Computed properties of Al4TaC4 (P-3m1)

This crystal was built from Al4ZrC4 (P-3m1) by replacing Zr by Ti, then replacing Ti by Ta.

We optimised the atoms and lattice with plane-wave PBE in GPAW, keeping the symmetry. For comparison we relaxed it with the machine-learned potential SevenNet-0.

Computing times, on virtual CPUs of a shared server
Method | k-points | One run
PBE (GPAW) | 12×12×2 | 2.3 min on 8 CPUs
LAK (VASP) | 12×12×2 | not given
SevenNet-0 | n/a | 1 s on 1 CPU
One run is the wall time to compute the 18-atom cell from scratch, at fixed geometry with those k-points, plus any analysis of its bands, orbitals and charges, which differs between methods.

The density of states is a broadened average over interpolated bands, and can be 20% or more from the value at the Fermi level itself. The formation energy's elemental references include diamond-cubic C.

Trigonal, P-3m1 (No. 164), with a = 3.309 Å, c = 21.838 Å
C 1b (0, 0, 1/2), 2c (0, 0, 0.2487), 1a (0, 0, 0), 2d (2/3, 1/3, 0.3654), 2d (2/3, 1/3, 0.1180)
Al 2d (2/3, 1/3, 0.4539), 2c (0, 0, 0.1601), 2c (0, 0, 0.3496), 2d (2/3, 1/3, 0.2641)
Ta 2d (1/3, 2/3, 0.0546)

Property | Method and value
Formation energy (eV/atom) | PBE gives −0.218, SevenNet-0 gives −0.243
Volume per atom (Å³) | PBE gives 11.50, SevenNet-0 gives 11.56
Bulk modulus (GPa) | SevenNet-0 gives 179
Density of states within 0.4 eV of E_F (states/eV per atom) | PBE gives 0.11

It has no band gap in PBE, and the states at the Fermi level are mainly Ta d and C p.

At 0 K, SevenNet-0 finds no imaginary vibration in a supercell of 72 atoms.